Relaxed structures: GaSe

One point defect at a time was put into GaSe: Ga-on-Se antisite (site 1 of 2); Ga-on-Se antisite (site 2 of 2); H interstitial. The perfect cell has 28 atoms. Its lattice was held, and the atoms relaxed.

A neutral Ga-on-Se antisite (site 1 of 2) in GaSe (R3m), 28-atom cell, spin-polarized, relaxed in PBE+D3(BJ) (GPAW):
{"group": "R3", "cell": {"a": 10.001, "c": 23.805}, "sites": [["Ga", "3a", 0, 0, 0.2343], ["Ga", "3a", 0, 0, 0.3375], ["Ga", "3a", 0, 0, 0.5346], ["Ga", "9b", 0.0422, 0.2369, 0.9011], ["Ga", "9b", 0.0473, 0.2387, 0.0042], ["Ga", "9b", 0.131, 0.7201, 0.2313], ["Ga", "9b", 0.1392, 0.7176, 0.3355], ["Se", "3a", 0, 0, 0.7153], ["Se", "9b", 0.0397, 0.231, 0.1825], ["Se", "9b", 0.0459, 0.2358, 0.3886], ["Se", "9b", 0.1424, 0.7137, 0.7202], ["Se", "9b", 0.1436, 0.7072, 0.5169]]}

A neutral Ga-on-Se antisite (site 2 of 2) in GaSe (R3m), 28-atom cell, spin-polarized, relaxed in PBE+D3(BJ) (GPAW):
{"group": "R3", "cell": {"a": 10.001, "c": 23.805}, "sites": [["Ga", "3a", 0, 0, 0.0904], ["Ga", "3a", 0, 0, 0.1933], ["Ga", "3a", 0, 0, 0.5598], ["Ga", "9b", 0.0423, 0.2353, 0.8609], ["Ga", "9b", 0.0463, 0.2368, 0.7577], ["Ga", "9b", 0.1297, 0.7185, 0.1967], ["Ga", "9b", 0.1375, 0.715, 0.0924], ["Se", "3a", 0, 0, 0.3793], ["Se", "9b", 0.0397, 0.2311, 0.2451], ["Se", "9b", 0.0461, 0.238, 0.0411], ["Se", "9b", 0.1437, 0.7076, 0.5789], ["Se", "9b", 0.1442, 0.7127, 0.3735]]}

A neutral H interstitial in GaSe (R3m), 28-atom cell, relaxed in PBE+D3(BJ) (GPAW):
{"group": "R3", "cell": {"a": 10.001, "c": 23.805}, "sites": [["Ga", "3a", 0, 0, 0.4989], ["Ga", "3a", 0, 0, 0.6436], ["Ga", "9b", 0.0467, 0.2404, 0.1845], ["Ga", "9b", 0.0469, 0.2408, 0.2877], ["Ga", "9b", 0.1414, 0.7159, 0.5175], ["Ga", "9b", 0.142, 0.7151, 0.6206], ["H", "3a", 0, 0, 0.5711], ["Se", "3a", 0, 0, 0.0023], ["Se", "3a", 0, 0, 0.8028], ["Se", "9b", 0.0504, 0.2506, 0.4619], ["Se", "9b", 0.0529, 0.2556, 0.6771], ["Se", "9b", 0.1423, 0.7123, 0.003], ["Se", "9b", 0.1424, 0.7118, 0.8021]]}
